Computed properties of Pb2Be4S3Se3 (P3m1)

Pb2Be4S3Se3 was modelled from Hg2Zn4S3Se3 (P3m1; itself made from ZnS by substitution) by replacing Zn by Be, then replacing Hg by Pb.

We optimised the atoms and lattice with plane-wave r2SCAN in our DFT code, keeping the symmetry. For comparison we relaxed it with the hybrid HSE06 (our DFT code) and PBEsol (our DFT code).

Computing times, on virtual CPUs of a shared AMD EPYC server
Method | k-points | One run
r2SCAN (our DFT code) | 9×9×2 | 69 s on 1 CPU
PBEsol (our DFT code) | 9×9×2 | 38 s on 1 CPU
r2SCAN+rVV10 (VASP) | 9×9×2 | not given
HSE06 (our DFT code) | 9×9×2 | 71 s on 6 CPUs
HISS+SOC (our DFT code) | 9×9×2 | 4.2 min on 16 CPUs
One run is the wall time to compute the 12-atom cell from scratch, at fixed geometry with those k-points, plus any analysis of its bands, orbitals and charges, which differs between methods.

A machine-learned potential finds that this structure, once disturbed, distorts and gains at least 56 meV per atom. The formation energy's elemental references include the S8 molecule. HSE06 tends to make a metal's bands too wide and its moments too large, so a GGA is often nearer to measurement. The density of states is a broadened average over interpolated bands, and can be 20% or more from the value at the Fermi level itself.

The crystal is trigonal (P3m1). Its primitive cell in fractional coordinates:
a, b, c = 3.698, 3.698, 21.512 Å; α, β, γ = 90°, 90°, 120°
S 0.6667 0.3333 0.904
S 0 0 0.7777
S 0.6667 0.3333 0.2701
Be 0.6667 0.3333 0.8034
Be 0 0 0.6772
Be 0.6667 0.3333 0.1684
Be 0.3333 0.6667 0.5375
Se 0 0 0.5038
Se 0.3333 0.6667 0.6448
Se 0.3333 0.6667 0.1381
Pb 0 0 0.345
Pb 0.3333 0.6667 0.9801

At 0 K, r2SCAN finds it unstable, with imaginary vibration at the zone centre (down to 32i cm⁻¹).

Property | r2SCAN | HSE06 | PBEsol
Formation energy (eV/atom) | −0.729 | −0.677 | −0.599
Volume per atom (Å³) | 21.23 | 21.12 | 20.63
Density of states within 0.4 eV of E_F (states/eV per atom) | 0.21 | 0.15 | 0.23
Highest phonon at Γ (cm⁻¹) | 519 | 511 | 537

It has no band gap in r2SCAN. It has none in HSE06 or HISS+SOC either.